Relaxed structures: SrMnNiAs2

Films of SrMnNiAs2 with (100) faces were cut to different thicknesses. Each has the bulk's composition, and bare surfaces. The in-plane lattice was held at the bulk's, and all atoms relaxed.

SrMnNiAs2 (I-4m2), spin-polarized, relaxed in PBEsol:
{"group": "I-4m2", "cell": {"a": 3.979, "c": 11.652}, "sites": [["As", "4e", 0, 0, 0.3609], ["Mn", "2c", 0, 0.5, 0.25], ["Ni", "2d", 0, 0.5, 0.75], ["Sr", "2a", 0, 0, 0]]}

The (100) surface of SrMnNiAs2 (I-4m2), 4.0 Å film, spin-polarized, relaxed in PBEsol:
10
Lattice="3.983 0 0 0 11.6277 0 0 0 14.9923" pbc="T T F"
As 1.991 1.898 5.025
Mn 0 3.017 5.571
Sr 0 0.187 6.95
Ni 1.991 2.888 7.099
As 1.991 9.452 7.116
As 0 3.638 7.876
Ni 0 8.701 7.894
Sr 1.991 6.001 8.043
Mn 1.991 8.831 9.421
As 0 7.712 9.968

The (100) surface of SrMnNiAs2 (I-4m2), 6.0 Å film, spin-polarized, relaxed in PBEsol:
15
Lattice="3.983 0 0 0 11.6277 0 0 0 16.9845" pbc="T T F"
Sr 1.991 5.952 6.405
As 1.991 9.682 6.402
As 1.991 1.74 6.562
Mn 0 2.91 6.763
Ni 0 8.72 6.782
Ni 1.991 3.171 8.492
As 0 4.483 8.492
As 0 7.286 8.492
Mn 1.991 8.565 8.492
Sr 0 11.509 8.492
Mn 0 2.91 10.222
Ni 0 8.72 10.202
As 1.991 1.74 10.422
Sr 1.991 5.952 10.58
As 1.991 9.682 10.582

The (100) surface of SrMnNiAs2 (I-4m2), 8.0 Å film, spin-polarized, relaxed in PBEsol:
20
Lattice="3.983 0 0 0 11.6277 0 0 0 18.9768" pbc="T T F"
As 1.991 2.148 6.253
As 1.991 9.298 6.528
Sr 1.991 5.958 6.621
Mn 0 3.184 6.77
Ni 0 8.385 7.118
Sr 0 11.537 7.729
Ni 1.991 3.23 8.401
As 0 4.476 8.726
Mn 1.991 8.485 8.762
As 0 7.253 9.085
As 1.991 1.439 9.892
Mn 0 2.671 10.215
As 1.991 10.29 10.251
Ni 0 9.044 10.576
Sr 1.991 5.723 11.248
Ni 1.991 2.571 11.859
Mn 1.991 8.998 12.207
Sr 0 0.144 12.356
As 0 3.484 12.448
As 0 7.962 12.724
